Relaxed structures: YScO3

One point defect at a time was put into YScO3: Y-on-Sc antisite; Y vacancy. The perfect cell has 30 atoms. Its lattice was held, and the atoms relaxed.

YScO3 (P-1), relaxed in r2SCAN (VASP):
{"group": "P-1", "cell": {"a": 3.771, "b": 5.832, "c": 5.876, "alpha": 96.21, "beta": 90.0, "gamma": 90.0}, "sites": [["O", "2i", 0.2499, 0.0473, 0.7336], ["O", "2i", 0.25, 0.3528, 0.388], ["O", "2i", 0.25, 0.6462, 0.0516], ["Sc", "2i", 0.2499, 0.2749, 0.0454], ["Y", "2i", 0.25, 0.7526, 0.4358]]}

YScO3 (started in P-1), relaxed in PBEsol (Quantum ESPRESSO) (doubtful: it relaxed to a cell whose proportions differ from the given one's by over 8%):
{"group": "P2_1/m", "cell": {"a": 5.779, "b": 3.747, "c": 5.845, "beta": 96.25}, "sites": [["O", "2e", 0.0488, 0.75, 0.7331], ["O", "2e", 0.3528, 0.75, 0.3874], ["O", "2e", 0.3542, 0.25, 0.9487], ["Sc", "2e", 0.2757, 0.75, 0.0452], ["Y", "2e", 0.2473, 0.25, 0.5647]]}

A neutral Y-on-Sc antisite in YScO3 (P-1), 30-atom cell, relaxed in r2SCAN (VASP):
30
Lattice="5.8242 -3.7713 -0.2953 -0.3394 3.7713 5.8664 -6.1636 -3.7713 6.1617" pbc="T T T"
Sc 1.58 -0.963 0.171
O 5.552 -2.708 1.208
O 1.929 -0.946 2.161
Y -1.576 -0.96 2.624
Y 1.268 -2.843 3.202
Y 1.266 0.918 3.26
O 3.579 -2.852 3.358
O -2.258 -2.765 3.728
O 0.011 -4.715 4.174
O 0.03 -0.905 4.277
O 1.771 -2.797 5.389
O 1.765 0.923 5.452
Sc -2.003 -2.792 5.71
Sc -1.907 0.935 5.66
O -4.116 -2.846 5.762
Sc 1.257 -0.962 6.03
O 3.433 -0.945 5.99
O -2.415 -4.728 6.234
Y 0.962 -4.669 6.199
O -2.404 -0.928 6.352
O -0.574 -3 7.324
O -0.706 0.971 7.448
O 1.588 -0.961 8.013
Y -1.927 -4.741 8.487
Y -1.963 -0.878 8.533
O -4.192 -0.925 8.553
Y 0.894 -2.789 9.141
O -2.552 -2.854 9.525
O -6.208 -0.989 10.512
Sc -2.265 -2.856 11.515

A neutral Y-on-Sc antisite in YScO3 (P-1), 30-atom cell, relaxed in PBEsol (Quantum ESPRESSO) (doubtful: it relaxed to a cell whose proportions differ from the given one's by over 8%):
30
Lattice="5.771 -3.7475 -0.2959 -0.3385 3.7475 5.8351 -6.1095 -3.7475 6.131" pbc="T T T"
Sc 1.568 -0.956 0.168
O 5.497 -2.689 1.2
O 1.909 -0.94 2.146
Y -1.563 -0.955 2.607
Y 1.255 -2.825 3.189
Y 1.253 0.913 3.246
O 3.545 -2.834 3.342
O -2.241 -2.749 3.711
O 0.018 -4.679 4.147
O 0.033 -0.904 4.253
O 1.756 -2.777 5.362
O 1.749 0.917 5.425
Sc -1.896 0.927 5.631
O -4.081 -2.831 5.733
Sc -1.989 -2.774 5.678
Sc 1.247 -0.955 5.998
O 3.401 -0.939 5.955
O -2.397 -4.696 6.201
Y 0.952 -4.64 6.166
O -2.395 -0.923 6.315
O -0.576 -2.978 7.286
O -0.712 0.958 7.412
O 1.573 -0.955 7.967
Y -1.912 -4.71 8.44
O -4.155 -0.919 8.51
Y -1.946 -0.871 8.482
Y 0.882 -2.771 9.094
O -2.531 -2.834 9.48
O -6.146 -0.985 10.453
Sc -2.252 -2.837 11.456

A neutral Y vacancy in YScO3 (P-1), 30-atom cell, spin-polarized, relaxed in r2SCAN (VASP):
29
Lattice="5.8242 -3.7713 -0.2953 -0.3394 3.7713 5.8664 -6.1636 -3.7713 6.1617" pbc="T T T"
Sc 1.354 -1.066 0.169
O 1.907 -1.115 2.065
Y -1.577 -1.068 2.773
Y 1.308 -2.89 3.266
O 3.73 -2.84 3.385
O -2.299 -2.878 3.696
O 0.137 -4.729 4.243
O -0.216 -1.434 4.617
Sc 3.776 0.776 5.144
O 1.831 -2.864 5.5
O 1.704 0.938 5.455
Sc -1.624 -2.701 5.629
Sc -1.932 0.932 5.714
O -3.925 -3.063 5.838
Sc 1.278 -4.879 6.075
Sc 1.266 -0.954 6.086
O 3.459 -0.933 6.131
O -1.954 -4.829 6.218
O -2.415 -0.973 6.272
O -0.814 -5.65 6.795
O -0.685 0.942 7.443
O -0.7 -2.778 7.529
O 1.633 -0.978 8.073
O -4.248 -0.933 8.359
Y -2.046 -4.629 8.519
Y -1.919 -0.913 8.469
Y 0.905 -2.862 9.171
O -2.754 -2.713 9.372
O -0.782 -4.199 10.418

A neutral Y vacancy in YScO3 (P-1), 30-atom cell, spin-polarized, relaxed in PBEsol (Quantum ESPRESSO) (doubtful: it relaxed to a cell whose proportions differ from the given one's by over 8%):
29
Lattice="5.771 -3.7475 -0.2959 -0.3385 3.7475 5.8351 -6.1095 -3.7475 6.131" pbc="T T T"
Sc 1.364 -1.054 0.159
O 1.884 -1.1 2.053
Y -1.562 -1.07 2.755
Y 1.293 -2.879 3.245
O 3.69 -2.828 3.363
O -2.286 -2.858 3.686
O 0.126 -4.695 4.218
O -0.216 -1.421 4.595
Sc 3.752 0.765 5.115
O 1.69 0.927 5.427
O 1.816 -2.847 5.456
Sc -1.612 -2.678 5.602
Sc -1.908 0.925 5.68
O -3.883 -3.033 5.811
Sc 1.268 -4.831 6.04
Sc 1.262 -0.953 6.05
O 3.421 -0.936 6.093
O -1.949 -4.793 6.182
O -2.391 -0.962 6.247
O -0.81 -5.602 6.747
O -0.692 0.935 7.418
O -0.707 -2.762 7.491
O 1.614 -0.977 8.024
O -4.235 -0.89 8.293
Y -1.935 -0.915 8.433
Y -2.021 -4.604 8.479
Y 0.889 -2.837 9.124
O -2.72 -2.727 9.338
O -0.76 -4.199 10.378
